Relaxed structures: KLa2TaO6

In KLa2TaO6, one K atom in 4 was replaced by Sr, Cs or Ba. All runs used one cell of 40 atoms, in which the atoms and the lattice relaxed.

Sr substituting for K in KLa2TaO6 (R3), 1 in 4, spin-polarized, relaxed in HSE06 (doubtful: the cells may differ in a second way, such as a distortion that only some of them made, so their differences needn't come from the stated change):
{"group": "R3", "cell": {"a": 11.997, "c": 14.62}, "sites": [["K", "9b", 0.1651, 0.3359, 0.5912], ["La", "3a", 0, 0, 0.6985], ["La", "3a", 0, 0, 0.9849], ["La", "9b", 0.0049, 0.5074, 0.0089], ["La", "9b", 0.0228, 0.5057, 0.7676], ["O", "9b", 0.001, 0.2063, 0.234], ["O", "9b", 0.0041, 0.7233, 0.2238], ["O", "9b", 0.0105, 0.3001, 0.7624], ["O", "9b", 0.0269, 0.8234, 0.7585], ["O", "9b", 0.0844, 0.2186, 0.9378], ["O", "9b", 0.139, 0.1356, 0.4082], ["O", "9b", 0.1578, 0.0511, 0.5736], ["O", "9b", 0.1774, 0.1217, 0.0866], ["Sr", "3a", 0, 0, 0.2563], ["Ta", "3a", 0, 0, 0.4924], ["Ta", "9b", 0.1675, 0.8321, 0.8367]]}

Sr substituting for K in KLa2TaO6 (R3), 1 in 4, spin-polarized, relaxed in PBEsol (doubtful: this method may have relaxed the cell to another structure than the given one):
{"group": "R3", "cell": {"a": 12.124, "c": 14.23}, "sites": [["K", "9b", 0.0007, 0.4997, 0.2509], ["La", "3a", 0, 0, 0.7087], ["La", "3a", 0, 0, 0.9916], ["La", "9b", 0.0001, 0.5, 0.7316], ["La", "9b", 0.1672, 0.8325, 0.3349], ["O", "9b", 0.016, 0.8732, 0.4108], ["O", "9b", 0.0174, 0.3698, 0.426], ["O", "9b", 0.025, 0.8198, 0.7577], ["O", "9b", 0.0593, 0.6873, 0.9192], ["O", "9b", 0.0648, 0.201, 0.9284], ["O", "9b", 0.1376, 0.4507, 0.9212], ["O", "9b", 0.153, 0.0473, 0.5755], ["O", "9b", 0.1792, 0.1414, 0.0936], ["Sr", "3a", 0, 0, 0.2568], ["Ta", "3a", 0, 0, 0.494], ["Ta", "9b", 0.1679, 0.8319, 0.8332]]}

Sr substituting for K in KLa2TaO6 (R3), 1 in 4, spin-polarized, relaxed in r2SCAN (doubtful: the cells may differ in a second way, such as a distortion that only some of them made, so their differences needn't come from the stated change):
{"group": "R3", "cell": {"a": 12.031, "c": 14.578}, "sites": [["K", "9b", 0.1648, 0.3361, 0.5914], ["La", "3a", 0, 0, 0.6998], ["La", "3a", 0, 0, 0.9835], ["La", "9b", 0.0043, 0.5072, 0.0094], ["La", "9b", 0.0212, 0.5047, 0.7665], ["O", "9b", 0.0001, 0.2061, 0.2352], ["O", "9b", 0.0043, 0.7219, 0.2243], ["O", "9b", 0.0118, 0.3005, 0.762], ["O", "9b", 0.0271, 0.8233, 0.7589], ["O", "9b", 0.0839, 0.2189, 0.9384], ["O", "9b", 0.1376, 0.1351, 0.4075], ["O", "9b", 0.1579, 0.0499, 0.5721], ["O", "9b", 0.1762, 0.1213, 0.0876], ["Sr", "3a", 0, 0, 0.254], ["Ta", "3a", 0, 0, 0.4921], ["Ta", "9b", 0.1676, 0.8315, 0.837]]}

Sr substituting for K in KLa2TaO6 (R3), 1 in 4, spin-polarized, relaxed in r2SCAN+D3(BJ) (doubtful: the cells may differ in a second way, such as a distortion that only some of them made, so their differences needn't come from the stated change):
{"group": "R3", "cell": {"a": 12.005, "c": 14.503}, "sites": [["K", "9b", 0.165, 0.3367, 0.5914], ["La", "3a", 0, 0, 0.7002], ["La", "3a", 0, 0, 0.9832], ["La", "9b", 0.004, 0.5072, 0.0096], ["La", "9b", 0.0206, 0.5043, 0.7665], ["O", "9b", 0.0041, 0.721, 0.2248], ["O", "9b", 0.0121, 0.3006, 0.7617], ["O", "9b", 0.0268, 0.8237, 0.7589], ["O", "9b", 0.0831, 0.2186, 0.9388], ["O", "9b", 0.1274, 0.4607, 0.9023], ["O", "9b", 0.1374, 0.1348, 0.4068], ["O", "9b", 0.1583, 0.0491, 0.5715], ["O", "9b", 0.1763, 0.122, 0.0876], ["Sr", "3a", 0, 0, 0.254], ["Ta", "3a", 0, 0, 0.4919], ["Ta", "9b", 0.1675, 0.8314, 0.8371]]}

Cs substituting for K in KLa2TaO6 (R3), 1 in 4, relaxed in HSE06:
{"group": "R3", "cell": {"a": 12.2, "c": 14.543}, "sites": [["Cs", "3a", 0, 0, 0.2455], ["K", "9b", 0.1665, 0.3343, 0.5816], ["La", "3a", 0, 0, 0.7243], ["La", "3a", 0, 0, 0.9983], ["La", "9b", 0.0005, 0.4997, 0.7202], ["La", "9b", 0.1667, 0.8322, 0.3309], ["O", "9b", 0.0167, 0.8707, 0.4273], ["O", "9b", 0.0183, 0.8145, 0.7577], ["O", "9b", 0.0204, 0.3126, 0.7567], ["O", "9b", 0.0663, 0.1862, 0.919], ["O", "9b", 0.0696, 0.6932, 0.9217], ["O", "9b", 0.1148, 0.4228, 0.9208], ["O", "9b", 0.1414, 0.0403, 0.5899], ["O", "9b", 0.1822, 0.7081, 0.7558], ["Ta", "3a", 0, 0, 0.4996], ["Ta", "9b", 0.0039, 0.5017, 0.4958]]}

Cs substituting for K in KLa2TaO6 (R3), 1 in 4, relaxed in PBEsol:
{"group": "R3", "cell": {"a": 12.158, "c": 14.435}, "sites": [["Cs", "3a", 0, 0, 0.2456], ["K", "9b", 0.1666, 0.3345, 0.582], ["La", "3a", 0, 0, 0.7254], ["La", "3a", 0, 0, 0.9997], ["La", "9b", 0.0005, 0.4997, 0.7208], ["La", "9b", 0.1665, 0.8324, 0.3316], ["O", "9b", 0.0166, 0.8697, 0.4267], ["O", "9b", 0.0174, 0.8145, 0.7569], ["O", "9b", 0.0197, 0.3129, 0.7559], ["O", "9b", 0.0652, 0.1855, 0.9189], ["O", "9b", 0.0689, 0.6929, 0.9218], ["O", "9b", 0.1152, 0.4235, 0.9209], ["O", "9b", 0.1417, 0.0394, 0.5904], ["O", "9b", 0.1819, 0.7072, 0.755], ["Ta", "3a", 0, 0, 0.4997], ["Ta", "9b", 0.004, 0.5018, 0.4955]]}

Cs substituting for K in KLa2TaO6 (R3), 1 in 4, relaxed in r2SCAN:
{"group": "R3", "cell": {"a": 12.226, "c": 14.509}, "sites": [["Cs", "3a", 0, 0, 0.2458], ["K", "9b", 0.1667, 0.3346, 0.582], ["La", "3a", 0, 0, 0.7275], ["La", "3a", 0, 0, 0.9993], ["La", "9b", 0.0002, 0.4997, 0.7219], ["La", "9b", 0.1667, 0.8323, 0.3313], ["O", "9b", 0.017, 0.8706, 0.4274], ["O", "9b", 0.018, 0.8139, 0.7569], ["O", "9b", 0.0205, 0.3126, 0.756], ["O", "9b", 0.0649, 0.1849, 0.9174], ["O", "9b", 0.069, 0.6934, 0.9213], ["O", "9b", 0.1148, 0.4227, 0.9204], ["O", "9b", 0.1414, 0.0389, 0.5901], ["O", "9b", 0.182, 0.7082, 0.7551], ["Ta", "3a", 0, 0, 0.5007], ["Ta", "9b", 0.0043, 0.5019, 0.4957]]}

Cs substituting for K in KLa2TaO6 (R3), 1 in 4, relaxed in r2SCAN+D3(BJ):
{"group": "R3", "cell": {"a": 12.191, "c": 14.438}, "sites": [["Cs", "3a", 0, 0, 0.246], ["K", "9b", 0.1669, 0.3347, 0.582], ["La", "3a", 0, 0, 0.7295], ["La", "3a", 0, 0, 0.9999], ["La", "9b", 0.0001, 0.4997, 0.723], ["La", "9b", 0.1666, 0.8324, 0.3316], ["O", "9b", 0.0169, 0.8702, 0.4274], ["O", "9b", 0.0177, 0.8137, 0.7564], ["O", "9b", 0.0203, 0.3741, 0.4222], ["O", "9b", 0.0638, 0.1841, 0.9165], ["O", "9b", 0.0684, 0.6933, 0.9211], ["O", "9b", 0.1152, 0.4231, 0.9203], ["O", "9b", 0.1414, 0.0379, 0.5902], ["O", "9b", 0.1818, 0.7079, 0.7546], ["Ta", "3a", 0, 0, 0.5013], ["Ta", "9b", 0.0044, 0.5019, 0.4957]]}

Ba substituting for K in KLa2TaO6 (R3), 1 in 4, spin-polarized, relaxed in HSE06:
{"group": "R3", "cell": {"a": 12.203, "c": 14.399}, "sites": [["Ba", "3a", 0, 0, 0.2518], ["K", "9b", 0.1664, 0.3335, 0.5831], ["La", "3a", 0, 0, 0.7063], ["La", "3a", 0, 0, 0.9915], ["La", "9b", 0.1669, 0.3339, 0.0614], ["La", "9b", 0.167, 0.8321, 0.3345], ["O", "9b", 0.017, 0.8713, 0.4158], ["O", "9b", 0.018, 0.3715, 0.4263], ["O", "9b", 0.0246, 0.8186, 0.7578], ["O", "9b", 0.0643, 0.6895, 0.9201], ["O", "9b", 0.0666, 0.1972, 0.9258], ["O", "9b", 0.1298, 0.4409, 0.9221], ["O", "9b", 0.1527, 0.0465, 0.5781], ["O", "9b", 0.1825, 0.1426, 0.0941], ["Ta", "3a", 0, 0, 0.4967], ["Ta", "9b", 0, 0.4999, 0.4988]]}

Ba substituting for K in KLa2TaO6 (R3), 1 in 4, spin-polarized, relaxed in PBEsol:
{"group": "R3", "cell": {"a": 12.16, "c": 14.295}, "sites": [["Ba", "3a", 0, 0, 0.2508], ["K", "9b", 0.0007, 0.4997, 0.2503], ["La", "3a", 0, 0, 0.71], ["La", "3a", 0, 0, 0.9921], ["La", "9b", 0.1661, 0.3335, 0.0619], ["La", "9b", 0.1667, 0.8313, 0.3348], ["O", "9b", 0.0164, 0.8719, 0.4144], ["O", "9b", 0.0185, 0.3712, 0.4251], ["O", "9b", 0.0237, 0.8191, 0.7578], ["O", "9b", 0.0633, 0.6898, 0.9209], ["O", "9b", 0.0647, 0.1971, 0.9264], ["O", "9b", 0.1296, 0.4419, 0.9217], ["O", "9b", 0.1515, 0.0465, 0.578], ["O", "9b", 0.1815, 0.1426, 0.0938], ["Ta", "3a", 0, 0, 0.4955], ["Ta", "9b", 0.1664, 0.3335, 0.8321]]}

Ba substituting for K in KLa2TaO6 (R3), 1 in 4, spin-polarized, relaxed in r2SCAN:
{"group": "R3", "cell": {"a": 12.228, "c": 14.362}, "sites": [["Ba", "3a", 0, 0, 0.2507], ["K", "9b", 0.1665, 0.3338, 0.5839], ["La", "3a", 0, 0, 0.7087], ["La", "3a", 0, 0, 0.991], ["La", "9b", 0.1666, 0.3336, 0.0643], ["La", "9b", 0.1672, 0.832, 0.3352], ["O", "9b", 0.0169, 0.8718, 0.4154], ["O", "9b", 0.0181, 0.3716, 0.4257], ["O", "9b", 0.0249, 0.8188, 0.7575], ["O", "9b", 0.0634, 0.6884, 0.9189], ["O", "9b", 0.0664, 0.1981, 0.9261], ["O", "9b", 0.1297, 0.4416, 0.9213], ["O", "9b", 0.1531, 0.0457, 0.5768], ["O", "9b", 0.1823, 0.1419, 0.0933], ["Ta", "3a", 0, 0, 0.4969], ["Ta", "9b", 0.1667, 0.3337, 0.8325]]}

Ba substituting for K in KLa2TaO6 (R3), 1 in 4, spin-polarized, relaxed in r2SCAN+D3(BJ):
{"group": "R3", "cell": {"a": 12.197, "c": 14.287}, "sites": [["Ba", "3a", 0, 0, 0.2502], ["K", "9b", 0.1664, 0.3336, 0.5844], ["La", "3a", 0, 0, 0.7091], ["La", "3a", 0, 0, 0.9904], ["La", "9b", 0.0002, 0.4998, 0.7328], ["La", "9b", 0.1672, 0.832, 0.3359], ["O", "9b", 0.0166, 0.8716, 0.4148], ["O", "9b", 0.0183, 0.3715, 0.4254], ["O", "9b", 0.0249, 0.8195, 0.7574], ["O", "9b", 0.0624, 0.6877, 0.9183], ["O", "9b", 0.0658, 0.1986, 0.9266], ["O", "9b", 0.1299, 0.4424, 0.9208], ["O", "9b", 0.1537, 0.0456, 0.576], ["O", "9b", 0.182, 0.1416, 0.0927], ["Ta", "3a", 0, 0, 0.4966], ["Ta", "9b", 0.1667, 0.3338, 0.8328]]}
